Relaxed structures: Ge3Sb2S3Te3

Biaxial strain was applied to Ge3Sb2S3Te3 in the (100) plane. Positive strain is tensile. Indices refer to the conventional cell of the ordered crystal (Cm). The atoms and the rest of the lattice relaxed, so that the only stress is the imposed one.

Ge3Sb2S3Te3 (Cm), -1.5% biaxial strain in the (100) plane, relaxed in r2SCAN (VASP):
{"group": "Cm", "cell": {"a": 13.092, "b": 5.801, "c": 8.767, "beta": 112.99}, "sites": [["Ge", "2a", 0.1466, 0.5, 0.3315], ["Ge", "2a", 0.3211, 0, 0.669], ["Ge", "2a", 0.4976, 0.5, 0.4795], ["S", "2a", 0.0042, 0.5, 0.0556], ["S", "2a", 0.0067, 0.5, 0.4962], ["S", "2a", 0.1922, 0, 0.8168], ["Sb", "2a", 0.1624, 0.5, 0.7796], ["Sb", "2a", 0.3428, 0, 0.121], ["Te", "2a", 0.1592, 0, 0.3554], ["Te", "2a", 0.3165, 0.5, 0.1851], ["Te", "2a", 0.3509, 0.5, 0.7103]]}

Ge3Sb2S3Te3 (Cm), -1.5% biaxial strain in the (100) plane, relaxed in PBEsol (GPAW):
{"group": "Cm", "cell": {"a": 12.828, "b": 5.699, "c": 8.173, "beta": 111.02}, "sites": [["Ge", "2a", 0.0087, 0, 0.5049], ["Ge", "2a", 0.1516, 0.5, 0.3327], ["Ge", "2a", 0.3243, 0, 0.6588], ["S", "2a", 0.0052, 0.5, 0.0271], ["S", "2a", 0.1821, 0, 0.8174], ["S", "2a", 0.497, 0, 0.5028], ["Sb", "2a", 0.1583, 0.5, 0.8053], ["Sb", "2a", 0.3504, 0, 0.1302], ["Te", "2a", 0.1559, 0, 0.3321], ["Te", "2a", 0.3228, 0.5, 0.1895], ["Te", "2a", 0.3435, 0.5, 0.6992]]}

Ge3Sb2S3Te3 (Cm), -0.75% biaxial strain in the (100) plane, relaxed in r2SCAN (VASP):
{"group": "Cm", "cell": {"a": 13.055, "b": 5.845, "c": 8.835, "beta": 113.29}, "sites": [["Ge", "2a", 0.147, 0.5, 0.3325], ["Ge", "2a", 0.3224, 0, 0.6716], ["Ge", "2a", 0.4972, 0.5, 0.4776], ["S", "2a", 0.0039, 0.5, 0.0584], ["S", "2a", 0.0066, 0.5, 0.4945], ["S", "2a", 0.1918, 0, 0.8154], ["Sb", "2a", 0.162, 0.5, 0.7771], ["Sb", "2a", 0.3408, 0, 0.1196], ["Te", "2a", 0.1605, 0, 0.3583], ["Te", "2a", 0.316, 0.5, 0.1835], ["Te", "2a", 0.3518, 0.5, 0.7117]]}

Ge3Sb2S3Te3 (Cm), -0.75% biaxial strain in the (100) plane, relaxed in PBEsol (GPAW):
{"group": "Cm", "cell": {"a": 12.786, "b": 5.742, "c": 8.236, "beta": 111.21}, "sites": [["Ge", "2a", 0.0072, 0, 0.5021], ["Ge", "2a", 0.1515, 0.5, 0.3315], ["Ge", "2a", 0.3257, 0, 0.6615], ["S", "2a", 0.0052, 0.5, 0.0302], ["S", "2a", 0.1823, 0, 0.8176], ["S", "2a", 0.4968, 0, 0.5023], ["Sb", "2a", 0.158, 0.5, 0.8016], ["Sb", "2a", 0.3485, 0, 0.1287], ["Te", "2a", 0.1574, 0, 0.3362], ["Te", "2a", 0.3227, 0.5, 0.1878], ["Te", "2a", 0.3447, 0.5, 0.7005]]}

Ge3Sb2S3Te3 (Cm), +0.75% biaxial strain in the (100) plane, relaxed in r2SCAN (VASP):
{"group": "Cm", "cell": {"a": 12.994, "b": 5.933, "c": 8.968, "beta": 113.89}, "sites": [["Ge", "2a", 0.147, 0.5, 0.3348], ["Ge", "2a", 0.3247, 0, 0.6762], ["Ge", "2a", 0.4959, 0.5, 0.473], ["S", "2a", 0.003, 0.5, 0.0638], ["S", "2a", 0.0069, 0.5, 0.4913], ["S", "2a", 0.192, 0, 0.8128], ["Sb", "2a", 0.162, 0.5, 0.7727], ["Sb", "2a", 0.3368, 0, 0.1167], ["Te", "2a", 0.1629, 0, 0.3637], ["Te", "2a", 0.3145, 0.5, 0.1802], ["Te", "2a", 0.3541, 0.5, 0.7148]]}

Ge3Sb2S3Te3 (Cm), +0.75% biaxial strain in the (100) plane, relaxed in PBEsol (GPAW):
{"group": "Cm", "cell": {"a": 12.719, "b": 5.829, "c": 8.361, "beta": 111.66}, "sites": [["Ge", "2a", 0.0049, 0, 0.4971], ["Ge", "2a", 0.1514, 0.5, 0.3312], ["Ge", "2a", 0.3277, 0, 0.6664], ["S", "2a", 0.005, 0.5, 0.0362], ["S", "2a", 0.1827, 0, 0.8164], ["S", "2a", 0.4967, 0, 0.5002], ["Sb", "2a", 0.1578, 0.5, 0.795], ["Sb", "2a", 0.3454, 0, 0.1265], ["Te", "2a", 0.1598, 0, 0.3432], ["Te", "2a", 0.3216, 0.5, 0.185], ["Te", "2a", 0.3469, 0.5, 0.7028]]}

Ge3Sb2S3Te3 (Cm), +1.5% biaxial strain in the (100) plane, relaxed in r2SCAN (VASP):
{"group": "Cm", "cell": {"a": 12.965, "b": 5.977, "c": 9.035, "beta": 114.2}, "sites": [["Ge", "2a", 0.1472, 0.5, 0.3362], ["Ge", "2a", 0.3259, 0, 0.6781], ["Ge", "2a", 0.4951, 0.5, 0.4708], ["S", "2a", 0.0028, 0.5, 0.0666], ["S", "2a", 0.0071, 0.5, 0.4898], ["S", "2a", 0.192, 0, 0.8114], ["Sb", "2a", 0.1619, 0.5, 0.7704], ["Sb", "2a", 0.3348, 0, 0.1148], ["Te", "2a", 0.164, 0, 0.3663], ["Te", "2a", 0.3136, 0.5, 0.1788], ["Te", "2a", 0.3555, 0.5, 0.7168]]}

Ge3Sb2S3Te3 (Cm), +1.5% biaxial strain in the (100) plane, relaxed in PBEsol (GPAW):
{"group": "Cm", "cell": {"a": 12.692, "b": 5.872, "c": 8.423, "beta": 111.92}, "sites": [["Ge", "2a", 0.0037, 0, 0.4944], ["Ge", "2a", 0.1513, 0.5, 0.3316], ["Ge", "2a", 0.3286, 0, 0.6689], ["S", "2a", 0.0049, 0.5, 0.0395], ["S", "2a", 0.183, 0, 0.8154], ["S", "2a", 0.4968, 0, 0.4987], ["Sb", "2a", 0.1578, 0.5, 0.7917], ["Sb", "2a", 0.3439, 0, 0.1256], ["Te", "2a", 0.1609, 0, 0.3465], ["Te", "2a", 0.3207, 0.5, 0.1837], ["Te", "2a", 0.3483, 0.5, 0.7042]]}

Ge3Sb2S3Te3 (Cm), +1.5% biaxial strain in the (100) plane, other dimensions held, relaxed in r2SCAN (VASP):
{"group": "Cm", "cell": {"a": 13.058, "b": 5.977, "c": 9.035, "beta": 113.89}, "sites": [["Ge", "2a", 0.1461, 0.5, 0.336], ["Ge", "2a", 0.3244, 0, 0.6768], ["Ge", "2a", 0.495, 0.5, 0.4707], ["S", "2a", 0.0029, 0.5, 0.0667], ["S", "2a", 0.0086, 0.5, 0.4912], ["S", "2a", 0.1932, 0, 0.8129], ["Sb", "2a", 0.1622, 0.5, 0.7706], ["Sb", "2a", 0.3359, 0, 0.1149], ["Te", "2a", 0.1635, 0, 0.3664], ["Te", "2a", 0.3147, 0.5, 0.1802], ["Te", "2a", 0.3535, 0.5, 0.7138]]}

Ge3Sb2S3Te3 (Cm), +1.5% biaxial strain in the (100) plane, other dimensions held, relaxed in PBEsol (GPAW):
{"group": "Cm", "cell": {"a": 12.778, "b": 5.872, "c": 8.423, "beta": 111.72}, "sites": [["Ge", "2a", 0.0035, 0, 0.4936], ["Ge", "2a", 0.1507, 0.5, 0.3311], ["Ge", "2a", 0.3272, 0, 0.6687], ["S", "2a", 0.0047, 0.5, 0.0395], ["S", "2a", 0.1843, 0, 0.8167], ["S", "2a", 0.4983, 0, 0.4997], ["Sb", "2a", 0.1582, 0.5, 0.7914], ["Sb", "2a", 0.3447, 0, 0.1258], ["Te", "2a", 0.1608, 0, 0.3468], ["Te", "2a", 0.321, 0.5, 0.1846], ["Te", "2a", 0.3467, 0.5, 0.702]]}
